Relaxed structures: Co4Pd

Films of Co4Pd were cut with (10-10) or (10-11) faces. Each has the bulk's composition, and bare surfaces. The in-plane lattice was held at the bulk's, and all atoms relaxed.

Co4Pd (P-3m1), spin-polarized, relaxed in r2SCAN:
{"group": "P-3m1", "cell": {"a": 2.565, "c": 20.55}, "sites": [["Co", "2d", "1/3", "2/3", 0.0467], ["Co", "2d", "1/3", "2/3", 0.239], ["Co", "2d", "1/3", "2/3", 0.4535], ["Co", "2d", "1/3", "2/3", 0.854], ["Pd", "2d", "1/3", "2/3", 0.654]]}

The (10-10) surface of Co4Pd (P-3m1), 8.8 Å film, spin-polarized, relaxed in PBEsol:
40
Lattice="2.5456 0 0 0 20.3033 0 0 0 20.3487" pbc="T T F"
Pd 1.273 6.999 6.348
Co 1.273 11.021 6.687
Co 1.273 15.488 6.653
Co 1.273 2.975 6.814
Co 1.273 19.378 6.759
Pd 0 13.257 6.881
Co 0 4.911 7.35
Co 0 9.124 7.277
Co 0 17.406 7.287
Co 0 1.008 7.369
Pd 0 7.039 8.719
Co 0 11.057 8.703
Co 0 15.408 8.659
Co 0 3.003 8.838
Co 0 19.349 8.79
Pd 1.273 13.237 9.276
Co 1.273 17.339 9.378
Co 1.273 0.997 9.454
Co 1.273 4.913 9.524
Co 1.273 9.186 9.463
Co 1.273 15.391 10.825
Co 1.273 11.117 10.886
Co 1.273 19.307 10.895
Co 1.273 2.964 10.971
Pd 1.273 7.066 11.073
Co 0 17.3 11.511
Co 0 0.954 11.559
Co 0 9.246 11.645
Pd 0 13.265 11.629
Co 0 4.896 11.689
Co 0 15.392 12.999
Co 0 19.295 12.98
Co 0 2.897 13.061
Co 0 11.179 13.072
Pd 0 7.047 13.468
Co 1.273 17.329 13.535
Co 1.273 0.925 13.589
Co 1.273 4.815 13.696
Co 1.273 9.282 13.661
Pd 1.273 13.304 14.001

The (10-10) surface of Co4Pd (P-3m1), 8.8 Å film, spin-polarized, relaxed in r2SCAN:
40
Lattice="2.5647 0 0 0 20.5502 0 0 0 20.3487" pbc="T T F"
Pd 1.282 7.075 6.314
Co 1.282 15.66 6.622
Co 1.282 11.144 6.669
Co 1.282 3.01 6.847
Pd 0 13.404 6.825
Co 1.282 19.597 6.8
Co 0 1.008 7.346
Co 0 4.984 7.346
Co 0 9.21 7.266
Co 0 17.588 7.255
Co 0 15.588 8.632
Pd 0 7.119 8.722
Co 0 11.175 8.694
Co 0 19.577 8.81
Co 0 3.052 8.864
Pd 1.282 13.389 9.25
Co 1.282 0.988 9.423
Co 1.282 17.525 9.353
Co 1.282 4.977 9.543
Co 1.282 9.291 9.47
Co 1.282 15.573 10.806
Co 1.282 11.26 10.879
Co 1.282 19.562 10.926
Co 1.282 3.025 10.995
Pd 1.282 7.161 11.099
Co 0 0.973 11.539
Co 0 17.498 11.484
Pd 0 13.431 11.626
Co 0 4.962 11.716
Co 0 9.376 11.654
Co 0 15.566 13.003
Co 0 19.542 13.003
Co 0 2.962 13.094
Co 0 11.34 13.083
Co 1.282 0.953 13.549
Pd 0 7.146 13.524
Co 1.282 17.54 13.501
Co 1.282 4.89 13.727
Co 1.282 9.406 13.68
Pd 1.282 13.475 14.034

The (10-11) surface of Co4Pd (P-3m1), 8.8 Å film, spin-polarized, relaxed in PBEsol:
40
Lattice="2.5456 0 0 -1.2728 20.4227 0 0 0 21.4524" pbc="T T F"
Co 0 15.751 6.749
Co 0 1.199 6.919
Pd 0 7.284 7.215
Co 0 11.317 7.17
Pd 1.273 13.555 7.167
Co 1.273 17.709 7.24
Co 1.273 9.493 7.949
Co 0 3.271 8.01
Co 1.273 19.801 8.336
Co 1.273 5.279 8.383
Co 1.273 15.917 8.76
Co 1.273 1.399 8.903
Co 1.273 11.566 9.173
Co 0 17.894 9.28
Pd 0 13.802 9.549
Pd 1.273 7.549 9.565
Co 1.273 3.526 10.066
Co 0 9.772 10.111
Co 0 5.507 10.532
Co 0 20.004 10.457
Co 0 16.105 10.92
Co 0 1.609 10.995
Co 0 11.841 11.341
Co 1.273 18.086 11.387
Pd 0 7.811 11.904
Pd 1.273 14.063 11.887
Co 0 3.718 12.173
Co 1.273 10.047 12.28
Co 1.273 20.214 12.549
Co 1.273 5.696 12.693
Co 1.273 1.812 13.116
Co 1.273 16.334 13.069
Co 0 18.342 13.442
Co 1.273 12.119 13.504
Co 1.273 3.904 14.213
Pd 0 14.329 14.237
Pd 1.273 8.058 14.285
Co 0 10.295 14.282
Co 0 20.414 14.533
Co 0 5.862 14.703
